Relaxed structures: AuSbV2O7

Biaxial strain was applied to AuSbV2O7 in the (001) plane. Positive strain is tensile. Indices refer to the conventional cell of the ordered crystal (C2). The atoms and the rest of the lattice relaxed, so that the only stress is the imposed one.

AuSbV2O7 (C2), -1.5% biaxial strain in the (001) plane, relaxed in PBEsol (VASP):
{"group": "C2", "cell": {"a": 7.241, "b": 8.592, "c": 5.239, "beta": 102.56}, "sites": [["Au", "2b", 0, 0.8303, 0.5], ["O", "2a", 0, 0.9915, 0], ["O", "4c", 0.1129, 0.4659, 0.7654], ["O", "4c", 0.2335, 0.336, 0.2914], ["O", "4c", 0.2362, 0.6536, 0.1871], ["Sb", "2b", 0, 0.2987, 0.5], ["V", "4c", 0.23, 0.9842, 0.9366]]}

AuSbV2O7 (C2), +1.5% biaxial strain in the (001) plane, relaxed in PBEsol (VASP):
{"group": "C2", "cell": {"a": 7.461, "b": 8.854, "c": 5.171, "beta": 103.34}, "sites": [["Au", "2b", 0, 0.8324, 0.5], ["O", "2a", 0, 0.9838, 0], ["O", "4c", 0.1157, 0.4655, 0.7699], ["O", "4c", 0.2354, 0.3415, 0.299], ["O", "4c", 0.2498, 0.649, 0.1914], ["Sb", "2b", 0, 0.3057, 0.5], ["V", "4c", 0.2231, 0.9831, 0.9318]]}

AuSbV2O7 (C2), +3% biaxial strain in the (001) plane, relaxed in PBEsol (VASP):
{"group": "C2", "cell": {"a": 7.571, "b": 8.985, "c": 5.142, "beta": 103.71}, "sites": [["Au", "2b", 0, 0.8333, 0.5], ["O", "2a", 0, 0.9795, 0], ["O", "4c", 0.1174, 0.4657, 0.772], ["O", "4c", 0.2366, 0.3441, 0.3024], ["O", "4c", 0.2427, 0.1466, 0.8063], ["Sb", "2b", 0, 0.3094, 0.5], ["V", "4c", 0.2197, 0.9825, 0.9296]]}

AuSbV2O7 (C2), +3% biaxial strain in the (001) plane, other dimensions held, relaxed in PBEsol (VASP):
{"group": "C2", "cell": {"a": 7.571, "b": 8.985, "c": 5.212, "beta": 103.33}, "sites": [["Au", "2b", 0, 0.8376, 0.5], ["O", "2a", 0, 0.9731, 0], ["O", "4c", 0.1178, 0.4642, 0.7741], ["O", "4c", 0.2372, 0.3467, 0.3054], ["O", "4c", 0.2398, 0.1468, 0.8143], ["Sb", "2b", 0, 0.3114, 0.5], ["V", "4c", 0.22, 0.9812, 0.9315]]}
